Relaxed structures from a DFT study of interstitial Ni in Ga2O3 (C2/m)

They can include metastable forms and reference structures, such as a clean host or a free molecule. Learned potentials proposed many of the starting structures, and made any amorphous part.

A periodic cell (Ga32NiO48, charge +4), relaxed in HSE06:
81
Lattice="7.5168 1.5199 -5.6385 -6.1282 7.5993 -0.0024 4.7396 7.5993 5.6432" pbc="T T T"
O 3.412 6.089 -5.262
Ga 5.359 3.07 -4.656
Ga 5.321 6.065 -4.557
O 7.269 3.057 -4.34
O 1.114 7.575 -4.283
Ga 8.162 4.619 -3.966
Ga 2.048 6.038 -3.987
Ga 2.032 9.11 -3.931
O 5.041 1.512 -3.574
O 5.036 4.515 -3.397
O 4.991 7.594 -3.424
O 2.54 6.034 -2.216
O 8.609 7.648 -2.236
O 2.615 9.108 -2.204
O 2.529 12.17 -2.217
O 2.706 2.859 -2.148
Ga -1.997 9.104 -2.1
Ga 5.48 7.544 -1.671
Ga 5.479 10.649 -1.708
Ga 5.466 4.453 -1.612
Ga -0.663 6.162 -1.618
O 0.31 4.57 -1.43
O 6.396 12.185 -1.353
O 6.411 6.012 -1.332
O 0.279 7.751 -1.266
O 6.375 9.104 -1.299
O 0.283 10.465 -1.274
Ga 8.321 6.096 -1.078
Ga 2.229 7.566 -1.137
Ga 2.235 10.661 -1.122
Ga 2.206 4.576 -0.995
Ga 8.28 9.091 -0.973
Ga 1.813 1.521 -0.821
O -2.051 6.111 -0.359
O 4.11 7.604 -0.351
O 10.203 9.101 -0.389
O 4.111 10.608 -0.352
O 4.099 13.677 -0.376
O 4.08 4.527 -0.343
O -1.799 9.121 -0.277
Ni 0.004 9.119 -0.006
O 2.049 6.1 0.344
O 1.808 9.118 0.269
O 2.014 3.031 0.352
O -4.118 7.631 0.351
O 8.178 7.559 0.354
O 8.174 10.662 0.407
O 2.048 12.139 0.357
Ga 4.286 9.118 0.831
Ga 3.917 6.058 0.995
Ga 3.887 12.199 1.022
Ga 3.974 15.161 0.983
Ga -2.23 7.58 1.115
Ga -2.222 10.669 1.13
O -0.285 4.631 1.335
O -0.268 7.78 1.272
O -0.264 10.482 1.265
O 5.81 6.069 1.43
O 5.964 9.08 1.486
O 5.785 12.087 1.451
Ga 0.667 6.186 1.616
Ga 0.663 12.082 1.618
Ga 6.9 7.508 1.676
Ga 6.882 10.652 1.698
O 3.399 7.783 2.148
Ga 1.959 9.14 2.094
O 3.59 4.598 2.216
O -2.608 9.13 2.198
O 3.393 10.485 2.171
O 3.609 13.696 2.239
O 1.122 12.147 3.407
O 1.324 15.358 3.47
O 1.085 9.131 3.592
Ga 3.963 7.589 3.942
Ga 3.948 10.736 3.965
Ga -2.055 12.203 3.987
O 4.882 9.162 4.155
O -1.059 13.757 4.19
Ga 0.843 13.646 4.621
Ga 0.758 10.683 4.667
O 2.682 10.687 5.297

A periodic cell (Ga32NiO48, charge +3, net moment 3 μB), relaxed in HSE06:
81
Lattice="7.5168 1.5199 -5.6385 -6.1282 7.5993 -0.0024 4.7396 7.5993 5.6432" pbc="T T T"
O 3.441 6.109 -5.255
Ga 5.362 3.07 -4.616
Ga 5.341 6.088 -4.547
O 7.28 3.061 -4.318
O 1.118 7.572 -4.239
Ga 2.094 6.055 -3.969
Ga 8.173 4.622 -3.943
Ga 2.028 9.107 -3.9
O 5.074 1.522 -3.484
O 5.04 4.542 -3.399
O 5.02 7.624 -3.43
Ga 3.937 1.513 -2.161
O 2.591 2.869 -2.2
O 2.615 5.997 -2.214
O 8.677 7.646 -2.198
O 2.629 9.111 -2.187
O 2.595 12.196 -2.219
Ga 5.492 7.595 -1.654
Ga 5.46 10.646 -1.667
Ga 5.479 4.519 -1.625
Ga -0.649 6.102 -1.648
O 0.309 4.53 -1.42
O 6.442 6.061 -1.351
O 6.455 9.135 -1.384
O 6.453 12.162 -1.378
O 0.398 7.6 -1.331
O 0.381 10.598 -1.332
Ga 8.352 6.102 -1.052
Ga 2.334 7.532 -1.109
Ga 2.315 10.688 -1.093
Ga 2.207 4.552 -1.007
Ga 8.326 9.103 -0.937
Ga 1.749 1.512 -0.768
O -2.027 6.157 -0.366
O 4.136 7.583 -0.36
Ni 0.029 9.096 -0.362
O 4.125 10.633 -0.359
O 4.118 13.694 -0.361
O 4.11 4.475 -0.345
O -1.922 9.112 -0.342
O 10.223 9.091 -0.317
O 2.074 6.039 0.344
O 1.996 9.112 0.34
O 2.064 12.184 0.344
O 2.002 3.026 0.36
O -4.137 7.615 0.371
O 8.162 7.597 0.39
O 8.167 10.647 0.438
Ga 3.935 6.056 1.05
Ga 3.947 9.115 1.007
Ga 3.973 15.166 1.022
Ga -2.211 7.597 1.078
Ga -2.193 10.646 1.091
Ga 3.908 12.183 1.055
O -0.177 7.754 1.301
O -0.175 10.515 1.313
O -0.269 4.637 1.359
O 5.833 6.033 1.41
O 5.811 9.096 1.378
O 5.812 12.151 1.404
Ga 6.775 7.562 1.617
Ga 6.76 10.631 1.634
Ga 0.744 6.141 1.656
Ga 0.745 12.13 1.654
Ga 0.975 9.137 1.923
O 3.622 4.541 2.217
O 3.489 7.597 2.154
O -2.527 9.124 2.19
O 3.475 10.63 2.159
O 3.584 13.704 2.235
O 1.164 12.165 3.447
O 1.206 15.354 3.429
O 1.303 9.139 3.638
Ga 3.913 7.556 3.929
Ga 3.907 10.704 3.932
Ga -2.039 12.175 3.994
O 4.835 9.131 4.173
O -1.069 13.733 4.231
Ga 0.829 13.666 4.622
Ga 0.805 10.683 4.697
O 2.701 10.701 5.338

A periodic cell (Ga32NiO48, charge +2, net moment 2 μB), relaxed in HSE06:
81
Lattice="7.5168 1.5199 -5.6385 -6.1282 7.5993 -0.0024 4.7396 7.5993 5.6432" pbc="T T T"
O 3.459 6.05 -5.299
Ga 5.359 3.041 -4.659
Ga 5.381 6.045 -4.588
O 7.238 3.023 -4.266
O 1.116 7.581 -4.273
Ga 8.213 4.557 -3.992
Ga 2.101 6.051 -4.019
Ga 2.101 9.102 -4.033
O 4.876 1.479 -3.636
O 5 7.555 -3.458
O 5.028 4.522 -3.444
O 2.711 9.141 -2.312
O 2.58 3.002 -2.207
O 2.564 6.068 -2.247
O 8.675 7.597 -2.203
O 2.602 12.1 -2.228
Ga -0.902 9.076 -1.937
Ga 5.461 4.519 -1.676
Ga -0.641 6.079 -1.679
Ga 5.521 7.569 -1.701
O 6.445 9.193 -1.52
Ga 5.2 10.591 -1.549
O 6.422 12.02 -1.522
O 0.327 4.55 -1.399
O 6.464 6.027 -1.407
O 0.278 7.681 -1.403
O 0.251 10.505 -1.392
Ga 2.169 1.49 -1.07
Ga 2.221 4.562 -1.085
Ga 8.358 6.039 -1.074
Ga 2.368 7.606 -1.14
Ga 2.225 10.597 -1.089
Ga 8.41 9.076 -0.967
O 4.113 4.523 -0.391
O -2.007 6.051 -0.399
O 4.199 7.556 -0.402
O -1.945 9.083 -0.378
O 10.28 9.08 -0.39
O 4.126 13.627 -0.397
O 4.034 10.638 -0.253
Ni 0.212 9.064 0.138
O 2.118 9.056 0.167
O 2.085 6.078 0.305
O -4.062 7.595 0.318
O 8.168 7.556 0.314
O 2.033 12.114 0.328
O 2.055 2.974 0.352
O 8.181 10.633 0.383
Ga 3.976 15.129 0.945
Ga 3.986 6.069 1.001
Ga -2.243 7.479 0.974
Ga -2.252 10.691 0.979
Ga 3.857 9.086 1.103
Ga 3.923 12.139 1.091
O 5.835 9.084 1.325
O 5.856 12.13 1.324
O -0.223 4.591 1.358
O 5.88 6.004 1.375
O -0.289 7.62 1.377
O -0.299 10.541 1.366
Ga 0.805 6.113 1.647
Ga 6.828 7.56 1.631
Ga 6.822 10.598 1.661
Ga 0.749 12.072 1.657
O 3.584 4.545 2.172
O 3.604 7.544 2.177
O -2.325 9.083 2.211
O 3.579 10.622 2.227
O 3.611 13.678 2.193
Ga -0.325 9.087 2.588
O 1.155 12.083 3.436
O 1.193 15.185 3.408
O 1.193 9.096 3.535
Ga 4.077 7.546 3.938
Ga -2.051 12.106 3.931
Ga 4.073 10.623 3.976
O 5.033 9.083 4.249
O -1.067 13.621 4.253
Ga 0.843 13.633 4.53
Ga 0.877 10.624 4.685
O 2.763 10.631 5.301

A periodic cell (Ga32NiO48, charge +1, net moment 1 μB), relaxed in HSE06:
81
Lattice="7.5168 1.5199 -5.6385 -6.1282 7.5993 -0.0024 4.7396 7.5993 5.6432" pbc="T T T"
O 3.427 6.102 -5.283
Ga 5.252 3.021 -4.605
Ga 5.271 6.092 -4.6
O 7.14 3.013 -4.338
O 1.082 7.586 -4.282
Ga 2.088 6.078 -3.985
Ga 2.035 9.12 -4.03
O 4.934 1.49 -3.459
O 4.96 4.562 -3.455
O 4.959 7.617 -3.444
Ni 3.597 10.973 -2.788
O 2.557 3.041 -2.195
O 2.55 6.093 -2.211
O 8.683 7.57 -2.218
O 2.517 9.218 -2.229
O 2.267 12.165 -2.239
Ga 5.412 4.568 -1.689
Ga -0.689 6.069 -1.682
Ga 5.408 7.594 -1.673
Ga -0.743 9.084 -1.698
Ga 5.599 10.622 -1.502
O 0.29 4.55 -1.384
O 6.385 6.083 -1.364
O 0.301 7.6 -1.407
O 0.202 10.615 -1.37
O 6.465 9.057 -1.333
O 6.469 12.194 -1.338
Ga 2.195 4.564 -1.059
Ga 2.204 7.598 -1.051
Ga 8.366 9.089 -1.057
Ga 2.182 1.522 -1.047
Ga 8.293 6.096 -1.032
Ga 2.022 10.619 -0.872
O 4.088 4.56 -0.37
O -2.04 6.098 -0.39
O 4.069 7.621 -0.377
O -2.046 9.119 -0.366
O 10.205 9.09 -0.378
O 4.069 13.632 -0.393
O 4.119 10.629 -0.317
O 2.022 3.038 0.359
O 2.051 6.067 0.35
O -4.09 7.613 0.363
O 8.166 7.563 0.36
O 2.017 9.11 0.36
O 8.152 10.631 0.357
O 2.021 12.143 0.36
Ga -2.116 10.661 0.946
Ga -2.154 7.551 0.984
Ga 3.944 12.142 1.044
Ga 3.914 15.172 1.033
Ga 3.919 6.07 1.052
Ga 3.94 9.115 1.054
O -0.343 4.607 1.316
O -0.253 7.574 1.329
O -0.243 10.651 1.346
O 5.827 6.087 1.373
O 5.844 9.122 1.378
O 5.849 12.154 1.38
Ga 0.538 3.051 1.519
Ga 0.72 6.067 1.651
Ga 6.825 7.603 1.662
Ga 0.68 9.103 1.679
Ga 6.835 10.637 1.683
Ga 0.698 12.183 1.683
O 3.599 4.51 2.193
O 3.571 7.594 2.193
O -2.254 9.067 2.204
O 3.56 10.63 2.2
O 3.584 13.659 2.189
O 1.136 9.11 3.442
O 1.169 12.178 3.439
O 1.149 15.207 3.434
Ga 4.034 7.599 3.967
Ga 4.028 10.637 3.963
Ga -2.086 12.158 3.971
O 5.018 9.119 4.257
O -1.107 13.68 4.26
Ga 0.85 10.655 4.589
Ga 0.802 13.693 4.584
O 2.693 10.645 5.268

A periodic cell (Ga32NiO48, charge +2), relaxed in HSE06:
81
Lattice="7.5168 1.5199 -5.6385 -6.1282 7.5993 -0.0024 4.7396 7.5993 5.6432" pbc="T T T"
O 3.47 6.139 -5.269
Ga 5.373 5.962 -4.78
Ga 5.24 3.027 -4.611
O 7.121 3.031 -4.402
O 1.028 7.489 -4.359
Ga 1.876 9.059 -4.194
Ga 2.11 6.044 -3.993
O 4.964 1.509 -3.456
O 4.937 4.616 -3.494
O 4.662 8.217 -3.217
Ni 3.746 9.885 -2.842
O 2.834 11.55 -2.468
O 2.26 9.031 -2.293
O 2.577 3.036 -2.213
O 2.533 6.062 -2.216
O 8.68 7.565 -2.181
Ga 5.367 4.621 -1.715
Ga -0.719 6.058 -1.696
Ga -0.709 9.129 -1.692
Ga 5.422 7.702 -1.613
O 6.404 6.139 -1.481
Ga 5.609 10.719 -1.486
O 0.267 4.548 -1.366
O 0.233 7.584 -1.373
O 0.219 10.695 -1.435
O 6.495 9.149 -1.274
O 6.46 12.288 -1.322
Ga 2.191 1.525 -1.068
Ga 2.186 4.547 -1.066
Ga 8.377 9.154 -1.066
Ga 2.144 7.538 -1.04
Ga 2.054 10.629 -0.963
Ga 8.243 6.221 -0.893
O 4.084 4.594 -0.379
O 4.05 7.625 -0.367
O -2.021 9.119 -0.352
O 10.199 9.105 -0.38
O 4.017 13.639 -0.411
O -2.005 6.061 -0.285
O 4.118 10.63 -0.337
O 1.977 12.198 0.243
O 2.051 3.032 0.328
O 2.018 6.064 0.34
O -4.147 7.628 0.296
O 1.995 9.139 0.311
O 8.157 10.676 0.347
O 8.14 7.629 0.407
Ga -2.077 7.627 0.92
Ga 3.915 6.11 1.028
Ga 3.909 9.133 1.031
Ga -2.171 10.72 0.999
Ga 3.939 12.15 1.008
Ga 3.876 15.173 1.061
O 5.834 6.11 1.327
O -0.26 10.673 1.331
O -0.302 4.519 1.445
O -0.242 7.562 1.393
O 5.813 9.132 1.401
O 5.836 12.141 1.371
Ga 0.68 2.956 1.575
Ga 0.736 6.036 1.678
Ga 6.791 7.624 1.708
Ga 0.683 9.129 1.652
Ga 6.833 10.632 1.668
Ga 0.692 12.198 1.656
O 3.565 4.595 2.178
O 3.523 7.621 2.174
O -2.285 9.223 2.249
O 3.504 10.658 2.159
O 3.534 13.639 2.181
O 1.137 9.151 3.418
O 1.178 12.219 3.422
O 1.207 15.199 3.444
Ga 4.006 7.626 3.938
Ga 4.048 10.634 3.899
Ga -2.141 12.213 3.952
O 5.026 9.126 4.203
O -1.126 13.715 4.23
Ga 0.835 10.686 4.543
Ga 0.771 13.707 4.595
O 2.699 10.631 5.202

A periodic cell (Ga32NiO48, charge +3, net moment 1 μB), relaxed in HSE06:
81
Lattice="7.5168 1.5199 -5.6385 -6.1282 7.5993 -0.0024 4.7396 7.5993 5.6432" pbc="T T T"
O 3.413 6.096 -5.256
Ga 5.352 3.07 -4.635
Ga 5.321 6.072 -4.556
O 7.266 3.059 -4.319
O 1.108 7.572 -4.274
Ga 2.051 6.039 -3.978
Ga 8.158 4.628 -3.95
Ga 2.028 9.105 -3.92
O 5.049 1.514 -3.543
O 5.044 4.522 -3.393
O 5.004 7.601 -3.438
O 2.655 2.868 -2.18
O 2.557 6.02 -2.219
O 8.619 7.642 -2.23
O 2.653 9.105 -2.216
O 2.552 12.18 -2.213
Ga 4.053 1.504 -2.109
Ga 5.492 7.54 -1.686
Ga 5.486 10.652 -1.713
Ga 5.493 4.441 -1.61
Ga -0.64 6.17 -1.624
O 0.309 4.566 -1.434
O 6.428 6.012 -1.343
O 0.333 7.707 -1.279
O 6.389 9.104 -1.327
O 0.336 10.493 -1.283
O 6.406 12.188 -1.346
Ga 8.331 6.095 -1.069
Ga 2.246 7.564 -1.139
Ga 2.253 10.657 -1.121
Ga 2.204 4.57 -0.994
Ga 8.285 9.086 -0.969
Ga 1.833 1.527 -0.759
O 4.091 4.502 -0.355
O -2.049 6.124 -0.379
O 4.137 7.555 -0.374
O 10.204 9.099 -0.373
O 4.138 10.65 -0.368
O 4.099 13.691 -0.374
O -1.99 9.121 -0.293
Ni 0.028 9.113 -0.03
O 2.061 9.114 0.266
O 1.989 3.06 0.367
O 2.059 6.073 0.353
O -4.143 7.603 0.364
O 8.162 7.571 0.363
O 8.16 10.66 0.425
O 2.053 12.162 0.372
Ga 4.165 9.105 0.79
Ga 3.911 6.048 1.005
Ga 3.882 12.198 1.032
Ga 3.968 15.167 0.998
Ga -2.206 7.595 1.089
Ga -2.183 10.652 1.108
O -0.289 4.636 1.34
O -0.249 7.77 1.277
O -0.226 10.486 1.289
O 5.798 6.059 1.424
O 5.884 9.081 1.436
O 5.774 12.105 1.444
Ga 0.67 6.19 1.619
Ga 0.661 12.087 1.629
Ga 6.843 7.526 1.652
Ga 6.821 10.636 1.678
Ga 1.895 9.17 2.071
O 3.607 4.578 2.213
O 3.386 7.759 2.165
O -2.595 9.131 2.196
O 3.373 10.508 2.195
O 3.609 13.703 2.238
O 1.115 12.151 3.421
O 1.276 15.338 3.433
O 1.11 9.132 3.622
Ga 3.963 7.598 3.94
Ga 3.952 10.728 3.969
Ga -2.057 12.199 3.984
O 4.895 9.16 4.181
O -1.069 13.754 4.194
Ga 0.837 13.661 4.613
Ga 0.761 10.686 4.682
O 2.683 10.69 5.31

A periodic cell (Ga32NiO48, charge +3, net moment 3 μB), relaxed in DD-RSH-CAM:
81
Lattice="7.5168 1.5199 -5.6385 -6.1282 7.5993 -0.0024 4.7396 7.5993 5.6432" pbc="T T T"
O 3.446 6.107 -5.243
Ga 5.36 3.067 -4.621
Ga 5.348 6.081 -4.549
O 7.279 3.055 -4.321
O 1.125 7.58 -4.259
Ga 2.084 6.059 -3.971
Ga 8.165 4.617 -3.948
Ga 2.028 9.109 -3.897
O 5.048 1.52 -3.505
O 5.084 4.537 -3.401
O 5.062 7.62 -3.433
Ga 3.91 1.51 -2.179
O 2.573 2.857 -2.196
O 2.581 5.994 -2.215
O 8.634 7.65 -2.2
O 2.615 9.112 -2.186
O 2.562 12.203 -2.221
Ga 5.456 10.642 -1.665
Ga 5.503 4.504 -1.621
Ga -0.624 6.117 -1.645
Ga 5.492 7.59 -1.65
O 0.31 4.532 -1.407
O 6.441 9.133 -1.368
O 6.44 12.157 -1.361
O 6.436 6.06 -1.342
O 0.42 7.597 -1.324
O 0.404 10.601 -1.325
Ga 2.327 7.528 -1.115
Ga 2.309 10.696 -1.098
Ga 2.208 4.557 -0.996
Ga 8.345 6.104 -1.05
Ga 8.317 9.1 -0.929
Ga 1.734 1.511 -0.761
O 4.109 4.464 -0.357
O -2.031 6.161 -0.383
O 4.12 7.587 -0.367
O -1.885 9.11 -0.366
Ni 0.021 9.097 -0.36
O 4.108 10.628 -0.369
O 4.111 13.701 -0.37
O 10.213 9.09 -0.332
O 2.011 3.014 0.366
O 2.088 6.031 0.361
O -4.124 7.626 0.376
O 8.161 7.595 0.391
O 1.974 9.114 0.359
O 8.167 10.652 0.448
O 2.074 12.192 0.361
Ga 3.947 9.118 1.005
Ga 3.977 15.169 1.013
Ga 3.94 6.057 1.05
Ga -2.209 7.587 1.074
Ga -2.188 10.655 1.09
Ga 3.912 12.187 1.057
O -0.262 4.633 1.345
O -0.168 7.758 1.286
O -0.168 10.509 1.302
O 5.838 6.036 1.4
O 5.813 9.099 1.375
O 5.818 12.152 1.399
Ga 0.737 6.138 1.65
Ga 6.769 7.567 1.611
Ga 6.755 10.632 1.632
Ga 0.737 12.129 1.651
Ga 0.957 9.136 1.94
O 3.664 4.542 2.218
O 3.53 7.598 2.154
O -2.484 9.122 2.177
O 3.516 10.634 2.16
O 3.629 13.71 2.232
O 1.121 12.161 3.449
O 1.186 15.361 3.429
O 1.259 9.138 3.651
Ga 3.921 7.558 3.933
Ga 3.914 10.711 3.937
Ga -2.033 12.174 4
O 4.822 9.135 4.194
O -1.07 13.734 4.237
Ga 0.827 13.658 4.63
Ga 0.795 10.684 4.707
O 2.691 10.702 5.329

A periodic cell (Ga32NiO48, charge +2, net moment 2 μB), relaxed in DD-RSH-CAM:
81
Lattice="7.5168 1.5199 -5.6385 -6.1282 7.5993 -0.0024 4.7396 7.5993 5.6432" pbc="T T T"
O 3.463 6.044 -5.291
Ga 5.367 3.041 -4.667
Ga 5.386 6.041 -4.595
O 7.247 3.024 -4.283
O 1.125 7.581 -4.292
Ga 8.211 4.557 -3.993
Ga 2.097 6.052 -4.019
Ga 2.099 9.103 -4.04
O 4.924 1.48 -3.636
O 5.035 7.554 -3.468
O 5.068 4.52 -3.447
O 2.674 9.138 -2.315
O 2.543 3.003 -2.201
O 2.523 6.069 -2.242
O 8.634 7.598 -2.198
O 2.558 12.102 -2.221
Ga -0.89 9.077 -1.936
Ga 5.466 4.518 -1.673
Ga -0.64 6.078 -1.681
Ga 5.524 7.565 -1.706
O 6.434 9.193 -1.519
Ga 5.21 10.594 -1.542
O 6.412 12.022 -1.519
O 0.319 4.55 -1.388
O 6.456 6.027 -1.397
O 0.265 7.681 -1.392
O 0.243 10.502 -1.379
Ga 2.164 1.489 -1.064
Ga 2.213 4.563 -1.078
Ga 8.348 6.04 -1.066
Ga 2.368 7.607 -1.138
Ga 2.226 10.596 -1.087
Ga 8.406 9.077 -0.96
O 4.107 4.52 -0.399
O -2.012 6.054 -0.408
O 4.195 7.547 -0.418
O -1.943 9.084 -0.387
O 10.272 9.079 -0.403
O 4.116 13.631 -0.407
O 4.028 10.646 -0.268
Ni 0.23 9.063 0.144
O 2.141 9.056 0.157
O 2.087 6.078 0.319
O -4.052 7.596 0.325
O 8.175 7.562 0.322
O 2.036 12.111 0.342
O 2.063 2.972 0.363
O 8.19 10.634 0.399
Ga 3.983 15.132 0.938
Ga 3.99 6.069 0.997
Ga -2.237 7.477 0.967
Ga -2.246 10.692 0.975
Ga 3.869 9.089 1.088
Ga 3.928 12.139 1.085
O -0.219 4.589 1.35
O 5.847 9.085 1.312
O 5.863 12.13 1.316
O 5.885 6.001 1.364
O -0.291 7.629 1.387
O -0.301 10.53 1.377
Ga 0.791 6.114 1.65
Ga 6.823 7.557 1.629
Ga 6.82 10.6 1.662
Ga 0.737 12.066 1.659
O 3.622 4.543 2.167
O 3.648 7.55 2.168
O -2.309 9.081 2.217
O 3.622 10.621 2.219
O 3.649 13.679 2.186
Ga -0.344 9.086 2.597
O 1.116 12.081 3.443
O 1.158 15.184 3.41
O 1.156 9.096 3.558
Ga 4.08 7.55 3.937
Ga -2.049 12.11 3.932
Ga 4.077 10.623 3.976
O 5.029 9.085 4.258
O -1.073 13.624 4.256
Ga 0.836 13.633 4.535
Ga 0.872 10.621 4.692
O 2.756 10.63 5.292

A periodic cell (Ga32NiO48, charge +2, net moment 2 μB), relaxed in DD-RSH-CAM:
81
Lattice="7.5168 1.5199 -5.6385 -6.1282 7.5993 -0.0024 4.7396 7.5993 5.6432" pbc="T T T"
O 3.476 6.139 -5.26
Ga 5.379 5.954 -4.794
Ga 5.244 3.021 -4.615
O 7.119 3.025 -4.413
O 1.023 7.477 -4.365
Ga 1.85 9.049 -4.186
Ga 2.103 6.039 -3.997
O 5 1.502 -3.456
O 4.977 4.609 -3.5
O 4.711 8.235 -3.208
Ni 3.746 9.886 -2.842
O 2.783 11.535 -2.476
O 2.254 9.018 -2.305
O 2.537 3.032 -2.205
O 2.493 6.055 -2.215
O 8.641 7.571 -2.175
Ga 5.37 4.619 -1.714
Ga -0.715 6.057 -1.692
Ga -0.717 9.123 -1.684
Ga 5.434 7.704 -1.607
O 6.399 6.135 -1.467
Ga 5.637 10.729 -1.494
O 0.26 4.547 -1.361
O 0.225 7.584 -1.368
O 0.205 10.687 -1.426
O 6.497 9.153 -1.264
O 6.464 12.3 -1.315
Ga 2.176 1.524 -1.051
Ga 2.18 4.545 -1.059
Ga 8.373 9.16 -1.063
Ga 2.138 7.537 -1.049
Ga 2.039 10.63 -0.968
Ga 8.238 6.227 -0.88
O 4.075 4.59 -0.388
O 4.045 7.625 -0.379
O 10.189 9.106 -0.394
O 4.129 10.622 -0.366
O 4.012 13.639 -0.42
O -2.011 6.064 -0.288
O -2.032 9.11 -0.348
O 1.983 12.194 0.248
O 2.056 3.032 0.339
O 2.026 6.067 0.349
O -4.158 7.635 0.326
O 2.005 9.147 0.307
O 8.149 7.62 0.425
O 8.168 10.673 0.361
Ga -2.061 7.627 0.926
Ga 3.921 6.113 1.02
Ga 3.924 9.133 1.013
Ga -2.165 10.719 1.008
Ga 3.949 12.146 0.994
Ga 3.877 15.164 1.062
O 5.841 6.111 1.323
O -0.253 10.673 1.328
O -0.297 4.523 1.43
O -0.229 7.57 1.385
O 5.825 9.128 1.392
O 5.845 12.135 1.355
Ga 0.668 2.953 1.568
Ga 0.692 9.135 1.644
Ga 0.732 6.039 1.677
Ga 6.787 7.622 1.715
Ga 6.83 10.628 1.669
Ga 0.687 12.201 1.652
O 3.549 10.655 2.143
O 3.606 4.602 2.176
O 3.563 7.625 2.166
O 3.566 13.63 2.18
O -2.28 9.236 2.262
O 1.101 9.158 3.419
O 1.145 12.227 3.423
O 1.162 15.202 3.459
Ga 4.009 7.63 3.935
Ga 4.052 10.636 3.891
Ga -2.133 12.219 3.956
O 5.014 9.129 4.213
O -1.135 13.722 4.247
Ga 0.834 10.695 4.542
Ga 0.761 13.712 4.61
O 2.691 10.639 5.182

A periodic cell (Ga32NiO48, charge +3, net moment 3 μB), relaxed in DD-RSH-CAM:
81
Lattice="7.5168 1.5199 -5.6385 -6.1282 7.5993 -0.0024 4.7396 7.5993 5.6432" pbc="T T T"
O 3.42 6.075 -5.255
Ga 5.35 3.066 -4.641
Ga 5.319 6.06 -4.563
O 7.268 3.057 -4.32
O 1.11 7.581 -4.285
Ga 2.051 6.05 -3.986
Ga 8.149 4.625 -3.945
Ga 2.025 9.109 -3.912
O 5.031 1.517 -3.551
O 5.075 4.513 -3.397
O 5.013 7.588 -3.447
O 2.647 2.867 -2.19
O 2.514 6.037 -2.215
O 8.577 7.647 -2.228
O 2.606 9.109 -2.195
O 2.508 12.177 -2.201
Ga 4.034 1.499 -2.13
Ga 5.496 7.536 -1.699
Ga 5.494 10.651 -1.734
Ga 5.499 4.439 -1.607
Ga -0.632 6.18 -1.621
O 0.314 4.581 -1.414
O 6.421 6.013 -1.335
O 6.375 9.102 -1.323
O 6.399 12.181 -1.344
O 0.33 7.715 -1.247
O 0.335 10.502 -1.245
Ga 8.323 6.098 -1.065
Ga 2.238 7.57 -1.117
Ga 2.249 10.661 -1.095
Ga 2.206 4.578 -1
Ga 8.279 9.094 -0.979
Ga 1.864 1.531 -0.734
O 4.075 4.514 -0.372
O -2.061 6.115 -0.399
O 4.132 7.554 -0.385
O 10.206 9.11 -0.38
O 4.135 10.651 -0.385
O 4.091 13.695 -0.38
O -2.023 9.12 -0.322
Ni 0.014 9.118 -0.005
O 2.075 9.12 0.328
O 1.985 3.07 0.372
O 2.066 6.087 0.374
O -4.144 7.597 0.367
O 8.169 7.579 0.359
O 8.162 10.655 0.414
O 2.062 12.159 0.393
Ga 4.193 9.109 0.727
Ga 3.918 6.03 0.992
Ga 3.891 12.212 1.035
Ga 3.968 15.175 0.992
Ga -2.223 7.58 1.072
Ga -2.207 10.652 1.095
O -0.3 7.736 1.242
O -0.292 10.521 1.247
O -0.292 4.63 1.338
O 5.801 6.059 1.411
O 5.889 9.083 1.414
O 5.784 12.111 1.435
Ga 0.65 6.192 1.615
Ga 6.84 7.529 1.638
Ga 0.645 12.07 1.624
Ga 6.821 10.637 1.665
Ga 2.053 9.144 2.146
O 3.621 4.578 2.209
O 3.439 7.771 2.202
O -2.588 9.124 2.182
O 3.427 10.518 2.226
O 3.648 13.714 2.234
O 1.082 12.144 3.417
O 1.272 15.337 3.419
O 1.082 9.131 3.582
Ga 4.006 7.596 3.981
Ga 3.991 10.727 4
Ga -2.06 12.189 3.981
O 4.925 9.16 4.217
O -1.066 13.735 4.205
Ga 0.841 13.652 4.602
Ga 0.759 10.68 4.667
O 2.682 10.679 5.299

A periodic cell (Ga32NiO48, charge +4), relaxed in HSE06:
81
Lattice="7.5168 1.5199 -5.6385 -6.1282 7.5993 -0.0024 4.7396 7.5993 5.6432" pbc="T T T"
O 3.408 6.073 -5.265
Ga 5.35 3.066 -4.646
Ga 5.298 6.059 -4.563
O 7.255 3.06 -4.317
O 1.089 7.572 -4.257
Ga 2.057 6.053 -3.982
Ga 8.141 4.62 -3.94
Ga 2 9.106 -3.908
O 5.075 1.508 -3.528
O 5.026 4.517 -3.398
O 4.989 7.597 -3.446
O 2.661 2.896 -2.186
O 2.525 6.061 -2.207
O 8.616 7.648 -2.234
O 2.572 9.095 -2.183
O 2.551 12.173 -2.208
Ga 4.04 1.52 -2.128
Ga 5.506 7.537 -1.704
Ga 5.505 10.651 -1.729
Ga 5.468 4.466 -1.612
Ga -0.704 6.118 -1.63
O 0.317 4.581 -1.41
O 6.408 12.185 -1.356
O 6.434 6.013 -1.345
O 6.394 9.099 -1.342
O 0.319 10.523 -1.258
Ga 8.335 6.092 -1.066
Ga 2.282 7.57 -1.073
O 0.271 7.668 -1.088
Ga 2.262 10.668 -1.089
Ga 2.216 4.584 -1.016
Ga 8.291 9.098 -0.978
Ga 1.869 1.531 -0.745
O 4.071 4.534 -0.359
O -2.086 6.097 -0.385
O 4.156 7.568 -0.373
O 10.209 9.113 -0.386
O 4.152 10.645 -0.381
O 4.094 13.688 -0.368
O -2.033 9.132 -0.311
Ni -0.002 9.239 0.001
O 2.029 9.133 0.309
O 1.983 3.073 0.379
O 2.077 6.103 0.365
O -4.169 7.594 0.371
O 8.176 7.573 0.354
O 8.171 10.649 0.396
O 2.063 12.141 0.378
Ga 4.251 9.118 0.745
Ga 3.933 6.048 1.017
Ga -2.296 7.572 1.049
Ga 3.895 12.198 1.042
Ga 3.96 15.168 0.986
O -0.279 7.678 1.077
Ga -2.256 10.669 1.111
O -0.305 4.627 1.338
O -0.311 10.543 1.258
O 5.81 6.063 1.425
O 5.931 9.089 1.434
O 5.783 12.116 1.445
Ga 0.704 6.134 1.626
Ga 0.664 12.087 1.622
Ga 6.865 7.524 1.652
Ga 6.844 10.658 1.665
Ga 2.08 9.153 2.13
O 3.577 4.591 2.222
O 3.454 7.763 2.182
O -2.574 9.102 2.18
O 3.451 10.522 2.211
O 3.6 13.707 2.24
O 1.129 12.136 3.404
O 1.284 15.333 3.438
O 1.043 9.119 3.529
Ga 4.01 7.589 3.972
Ga 4.001 10.717 3.999
Ga -2.069 12.186 3.988
O 4.934 9.153 4.2
O -1.065 13.727 4.206
Ga 0.766 10.672 4.649
Ga 0.82 13.635 4.591
O 2.683 10.669 5.289
